Relaxed structures: MnFe2MgN

Biaxial strain was applied to MnFe2MgN in the (001) plane. Positive strain is tensile. The atoms and the rest of the lattice relaxed, so that the only stress is the imposed one.

MnFe2MgN (P4/mmm), spin-polarized, relaxed in LDA (our DFT code) (doubtful):
{"group": "P4/mmm", "cell": {"a": 3.706, "c": 3.711}, "sites": [["Fe", "2e", 0, 0.5, 0.5], ["Mg", "1c", 0.5, 0.5, 0], ["Mn", "1a", 0, 0, 0], ["N", "1b", 0, 0, 0.5]]}

MnFe2MgN (P4/mmm), spin-polarized, relaxed in SOGGA (VASP):
{"group": "P4/mmm", "cell": {"a": 3.774, "c": 3.734}, "sites": [["Fe", "2e", 0, 0.5, 0.5], ["Mg", "1c", 0.5, 0.5, 0], ["Mn", "1a", 0, 0, 0], ["N", "1b", 0, 0, 0.5]]}

MnFe2MgN (P4/mmm), -1% biaxial strain in the (001) plane, spin-polarized, relaxed in PBEsol (VASP) (doubtful):
{"group": "P4/mmm", "cell": {"a": 3.744, "c": 3.761}, "sites": [["Fe", "2e", 0, 0.5, 0.5], ["Mg", "1c", 0.5, 0.5, 0], ["Mn", "1a", 0, 0, 0], ["N", "1b", 0, 0, 0.5]]}

MnFe2MgN (P4/mmm), -1% biaxial strain in the (001) plane, spin-polarized, relaxed in LDA (our DFT code) (doubtful):
{"group": "P4/mmm", "cell": {"a": 3.669, "c": 3.728}, "sites": [["Fe", "2e", 0, 0.5, 0.5], ["Mg", "1c", 0.5, 0.5, 0], ["Mn", "1a", 0, 0, 0], ["N", "1b", 0, 0, 0.5]]}

MnFe2MgN (P4/mmm), -1% biaxial strain in the (001) plane, spin-polarized, relaxed in SOGGA (VASP):
{"group": "P4/mmm", "cell": {"a": 3.736, "c": 3.755}, "sites": [["Fe", "2e", 0, 0.5, 0.5], ["Mg", "1c", 0.5, 0.5, 0], ["Mn", "1a", 0, 0, 0], ["N", "1b", 0, 0, 0.5]]}

MnFe2MgN (P4/mmm), -1% biaxial strain in the (001) plane, spin-polarized, relaxed in r2SCAN (our DFT code) (doubtful):
{"group": "P4/mmm", "cell": {"a": 3.794, "c": 4.125}, "sites": [["Fe", "2e", 0, 0.5, 0.5], ["Mg", "1c", 0.5, 0.5, 0], ["Mn", "1a", 0, 0, 0], ["N", "1b", 0, 0, 0.5]]}

MnFe2MgN (P4/mmm), +1% biaxial strain in the (001) plane, spin-polarized, relaxed in PBEsol (VASP):
{"group": "P4/mmm", "cell": {"a": 3.82, "c": 3.719}, "sites": [["Fe", "2e", 0, 0.5, 0.5], ["Mg", "1c", 0.5, 0.5, 0], ["Mn", "1a", 0, 0, 0], ["N", "1b", 0, 0, 0.5]]}

MnFe2MgN (P4/mmm), +1% biaxial strain in the (001) plane, spin-polarized, relaxed in LDA (our DFT code) (doubtful):
{"group": "P4/mmm", "cell": {"a": 3.743, "c": 3.693}, "sites": [["Fe", "2e", 0, 0.5, 0.5], ["Mg", "1c", 0.5, 0.5, 0], ["Mn", "1a", 0, 0, 0], ["N", "1b", 0, 0, 0.5]]}

MnFe2MgN (P4/mmm), +1% biaxial strain in the (001) plane, spin-polarized, relaxed in SOGGA (VASP):
{"group": "P4/mmm", "cell": {"a": 3.812, "c": 3.713}, "sites": [["Fe", "2e", 0, 0.5, 0.5], ["Mg", "1c", 0.5, 0.5, 0], ["Mn", "1a", 0, 0, 0], ["N", "1b", 0, 0, 0.5]]}

MnFe2MgN (P4/mmm), +1% biaxial strain in the (001) plane, spin-polarized, relaxed in r2SCAN (our DFT code) (doubtful):
{"group": "P4/mmm", "cell": {"a": 3.871, "c": 4.08}, "sites": [["Fe", "2e", 0, 0.5, 0.5], ["Mg", "1c", 0.5, 0.5, 0], ["Mn", "1a", 0, 0, 0], ["N", "1b", 0, 0, 0.5]]}

MnFe2MgN (P4/mmm), +2% biaxial strain in the (001) plane, spin-polarized, relaxed in PBEsol (VASP):
{"group": "P4/mmm", "cell": {"a": 3.858, "c": 3.699}, "sites": [["Fe", "2e", 0, 0.5, 0.5], ["Mg", "1c", 0.5, 0.5, 0], ["Mn", "1a", 0, 0, 0], ["N", "1b", 0, 0, 0.5]]}

MnFe2MgN (P4/mmm), +2% biaxial strain in the (001) plane, spin-polarized, relaxed in LDA (our DFT code):
{"group": "P4/mmm", "cell": {"a": 3.781, "c": 3.676}, "sites": [["Fe", "2e", 0, 0.5, 0.5], ["Mg", "1c", 0.5, 0.5, 0], ["Mn", "1a", 0, 0, 0], ["N", "1b", 0, 0, 0.5]]}

MnFe2MgN (P4/mmm), +2% biaxial strain in the (001) plane, spin-polarized, relaxed in SOGGA (VASP):
{"group": "P4/mmm", "cell": {"a": 3.85, "c": 3.693}, "sites": [["Fe", "2e", 0, 0.5, 0.5], ["Mg", "1c", 0.5, 0.5, 0], ["Mn", "1a", 0, 0, 0], ["N", "1b", 0, 0, 0.5]]}

MnFe2MgN (P4/mmm), +2% biaxial strain in the (001) plane, spin-polarized, relaxed in r2SCAN (our DFT code) (doubtful):
{"group": "P4/mmm", "cell": {"a": 3.909, "c": 4.055}, "sites": [["Fe", "2e", 0, 0.5, 0.5], ["Mg", "1c", 0.5, 0.5, 0], ["Mn", "1a", 0, 0, 0], ["N", "1b", 0, 0, 0.5]]}

MnFe2MgN (P4/mmm), +2% biaxial strain in the (001) plane, other dimensions held, spin-polarized, relaxed in PBEsol (VASP):
{"group": "P4/mmm", "cell": {"a": 3.858, "c": 3.74}, "sites": [["Fe", "2e", 0, 0.5, 0.5], ["Mg", "1c", 0.5, 0.5, 0], ["Mn", "1a", 0, 0, 0], ["N", "1b", 0, 0, 0.5]]}

MnFe2MgN (P4/mmm), +2% biaxial strain in the (001) plane, other dimensions held, spin-polarized, relaxed in LDA (our DFT code):
{"group": "P4/mmm", "cell": {"a": 3.781, "c": 3.71}, "sites": [["Fe", "2e", 0, 0.5, 0.5], ["Mg", "1c", 0.5, 0.5, 0], ["Mn", "1a", 0, 0, 0], ["N", "1b", 0, 0, 0.5]]}

MnFe2MgN (P4/mmm), +2% biaxial strain in the (001) plane, other dimensions held, spin-polarized, relaxed in SOGGA (VASP):
{"group": "P4/mmm", "cell": {"a": 3.85, "c": 3.733}, "sites": [["Fe", "2e", 0, 0.5, 0.5], ["Mg", "1c", 0.5, 0.5, 0], ["Mn", "1a", 0, 0, 0], ["N", "1b", 0, 0, 0.5]]}

MnFe2MgN (P4/mmm), +2% biaxial strain in the (001) plane, other dimensions held, spin-polarized, relaxed in r2SCAN (our DFT code) (doubtful):
{"group": "P4/mmm", "cell": {"a": 3.909, "c": 4.103}, "sites": [["Fe", "2e", 0, 0.5, 0.5], ["Mg", "1c", 0.5, 0.5, 0], ["Mn", "1a", 0, 0, 0], ["N", "1b", 0, 0, 0.5]]}
